LiMnAs2O7 (C2)

The starting structure is that of LiCoP2O7 (C2), with Co replaced by Mn, and P replaced by As.

VASP relaxed the atoms and the lattice in PBE+U, with PBE PAW potentials (Li_sv, O, Mn_pv, As), a 520 eV cutoff, Gaussian smearing of 0.05 eV, U = 3.9 eV on Mn d and 4×4×4 k-points along the computed cell's own vectors. r2SCAN was run once at that geometry, with no U, from the same starting spins. The spins are collinear and spin–orbit coupling is left out, so no moment has an orbital part. An atom's moment is the part within a sphere round it, so the atoms' moments needn't add up to the cell's. In a test, such moments on V to Ni lay typically 0.2 to 0.4 μB from measured ordered moments. In a test, a search of spin orders like the one below ended with antiparallel spins for three in four known antiferromagnets, and with parallel ones for seven in eight ferromagnets.

Computing times, on virtual CPUs of a shared server
Method | k-points | Work | Runs | Total CPU time
PBE+U (VASP) | 4×4×4 | 1 cell of 22 atoms, relaxed | 7 | 95 min
r2SCAN (VASP) | 4×4×4 | 1 cell of 22 atoms, fixed geometry | 1 | 35 min
A total includes any relaxation, mostly from another method's geometry, and further runs for band edges, spin states, other properties or references, whose cells and meshes can differ.

The PBE+U formation energy is against the pure elements, each relaxed by the same method but with no U on Mn. It includes the fitted corrections of Wang et al. (2021) that the Materials Project uses: −0.687 eV for each O and −1.668 eV for each Mn. In a test on known compounds, such values lay typically 0.05 eV per atom from measured enthalpies, and over 0.18 in one case of ten. It doesn't show whether the crystal is stable against other compounds.

Net spin moment of the 22-atom cell: PBE+U gives 0.00 μB, r2SCAN gives 0.00 μB
Formation energy: PBE+U gives −1.885 eV/atom
Volume: PBE+U gives 12.33 Å³ per atom

In PBE+U the state given has antiparallel spins that cancel, and a gap at the computed k-points. Its spins started with sizes of 5 μB on Mn. The cell was doubled to hold this order. The crystal was first relaxed from a start with parallel spins, and two other patterns of signs were then tried at that geometry. The lower lay 2 meV per atom of Mn below the first state, so it was relaxed in its turn and is the one given. The first had parallel spins, with a net moment of 8.00 μB for this cell. So small a difference leaves the true order open. The relaxation kept the symmetry of the atoms and their starting spins. Any distortions of under 0.02 Å were then averaged out.

The crystal is monoclinic (C2). Its 22-atom cell in fractional coordinates:
a, b, c = 6.528, 6.528, 7.084 Å; α, β, γ = 108.05°, 71.95°, 101.12°
Li 0.0596 0.5596 0.25
Li 0.5596 0.0596 0.75
O 0.4992 0.7272 0.7211
O 0.3937 0.1744 0.2345
O 0.1288 0.7873 0.0985
O 0.6744 0.8937 0.2655
O 0.0077 0.0077 0.5
O 0.2272 0.9992 0.7789
O 0.2873 0.6288 0.4015
O 0.9992 0.2272 0.2211
O 0.8937 0.6744 0.7345
O 0.6288 0.2873 0.5985
O 0.1744 0.3937 0.7655
O 0.5077 0.5077 0
O 0.7272 0.4992 0.2789
O 0.7873 0.1288 0.9015
Mn 0.6834 0.1834 0.25
Mn 0.1834 0.6834 0.75
As 0.5441 0.639 0.2508
As 0.139 0.0441 0.2492
As 0.0441 0.139 0.7508
As 0.639 0.5441 0.7492

Spin moments in μB, in the same order of atoms:
PBE+U: 0.00 0.00 0.03 −0.01 −0.02 −0.01 0.00 0.03 −0.02 −0.03 0.01 0.02 0.01 0.00 −0.03 0.02 3.85 −3.85 0.00 0.00 0.00 0.00
r2SCAN: 0.00 0.00 0.02 0.01 −0.03 0.01 0.00 0.02 −0.03 −0.02 −0.01 0.03 −0.01 0.00 −0.02 0.03 3.73 −3.73 0.01 0.01 −0.01 −0.01